Relaxed structures: V3Cr3Ge2

In V3Cr3Ge2, every V atom was replaced by Mn, Mo or W. Each began in the structure of V3Cr3Ge2, and the atoms and the lattice relaxed within its symmetry.

V3Cr3Ge2 (R32), relaxed in r2SCAN+rVV10:
{"group": "R32", "cell": {"a": 6.529, "c": 8.011}, "sites": [["Cr", "9e", 0, 0.2501, 0.5], ["Ge", "6c", 0, 0, 0.251], ["V", "9d", 0, 0.7501, 0]]}

V3Cr3Ge2 (R32), relaxed in HSE06:
{"group": "R32", "cell": {"a": 6.503, "c": 7.995}, "sites": [["Cr", "9e", 0, 0.2504, 0.5], ["Ge", "6c", 0, 0, 0.2512], ["V", "9d", 0, 0.7508, 0]]}

Mn3Cr3Ge2 (R32), relaxed in PBEsol:
{"group": "R32", "cell": {"a": 6.354, "c": 7.777}, "sites": [["Cr", "9e", 0, 0.2459, 0.5], ["Ge", "6c", 0, 0, 0.2435], ["Mn", "9d", 0, 0.7452, 0]]}

Mn3Cr3Ge2 (R32), relaxed in r2SCAN+rVV10:
{"group": "R32", "cell": {"a": 6.358, "c": 7.789}, "sites": [["Cr", "9e", 0, 0.2457, 0.5], ["Ge", "6c", 0, 0, 0.2433], ["Mn", "9d", 0, 0.7453, 0]]}

Mn3Cr3Ge2 (R32), relaxed in HSE06:
{"group": "R32", "cell": {"a": 6.32, "c": 7.781}, "sites": [["Cr", "9e", 0, 0.2433, 0.5], ["Ge", "6c", 0, 0, 0.2408], ["Mn", "9d", 0, 0.7437, 0]]}

Cr3Mo3Ge2 (R32), relaxed in r2SCAN+rVV10:
{"group": "R32", "cell": {"a": 6.719, "c": 8.204}, "sites": [["Cr", "9e", 0, 0.2531, 0.5], ["Ge", "6c", 0, 0, 0.2605], ["Mo", "9d", 0, 0.752, 0]]}

Cr3Mo3Ge2 (R32), relaxed in HSE06:
{"group": "R32", "cell": {"a": 6.699, "c": 8.18}, "sites": [["Cr", "9e", 0, 0.254, 0.5], ["Ge", "6c", 0, 0, 0.2619], ["Mo", "9d", 0, 0.7528, 0]]}

Cr3W3Ge2 (R32), relaxed in PBEsol:
{"group": "R32", "cell": {"a": 6.735, "c": 8.21}, "sites": [["Cr", "9e", 0, 0.2554, 0.5], ["Ge", "6c", 0, 0, 0.2637], ["W", "9d", 0, 0.7534, 0]]}

Cr3W3Ge2 (R32), relaxed in r2SCAN+rVV10:
{"group": "R32", "cell": {"a": 6.742, "c": 8.225}, "sites": [["Cr", "9e", 0, 0.2555, 0.5], ["Ge", "6c", 0, 0, 0.2636], ["W", "9d", 0, 0.7536, 0]]}

Cr3W3Ge2 (R32), relaxed in HSE06:
{"group": "R32", "cell": {"a": 6.733, "c": 8.215}, "sites": [["Cr", "9e", 0, 0.2566, 0.5], ["Ge", "6c", 0, 0, 0.2658], ["W", "9d", 0, 0.7548, 0]]}

Cr3W3Ge2 (R32), held on the lattice of V3Cr3Ge2, relaxed in r2SCAN:
{"group": "R32", "cell": {"a": 6.545, "c": 8.031}, "sites": [["Cr", "9e", 0, 0.2542, 0.5], ["Ge", "6c", 0, 0, 0.2628], ["W", "9d", 0, 0.7525, 0]]}

Cr3W3Ge2 (R32), held on the lattice of V3Cr3Ge2, relaxed in PBEsol:
{"group": "R32", "cell": {"a": 6.512, "c": 7.985}, "sites": [["Cr", "9e", 0, 0.254, 0.5], ["Ge", "6c", 0, 0, 0.2628], ["W", "9d", 0, 0.7523, 0]]}

Cr3W3Ge2 (R32), held on the lattice of V3Cr3Ge2, relaxed in r2SCAN+rVV10:
{"group": "R32", "cell": {"a": 6.529, "c": 8.011}, "sites": [["Cr", "9e", 0, 0.2541, 0.5], ["Ge", "6c", 0, 0, 0.2628], ["W", "9d", 0, 0.7524, 0]]}

Cr3W3Ge2 (R32), held on the lattice of V3Cr3Ge2, relaxed in HSE06:
{"group": "R32", "cell": {"a": 6.503, "c": 7.995}, "sites": [["Cr", "9e", 0, 0.2549, 0.5], ["Ge", "6c", 0, 0, 0.2643], ["W", "9d", 0, 0.7531, 0]]}
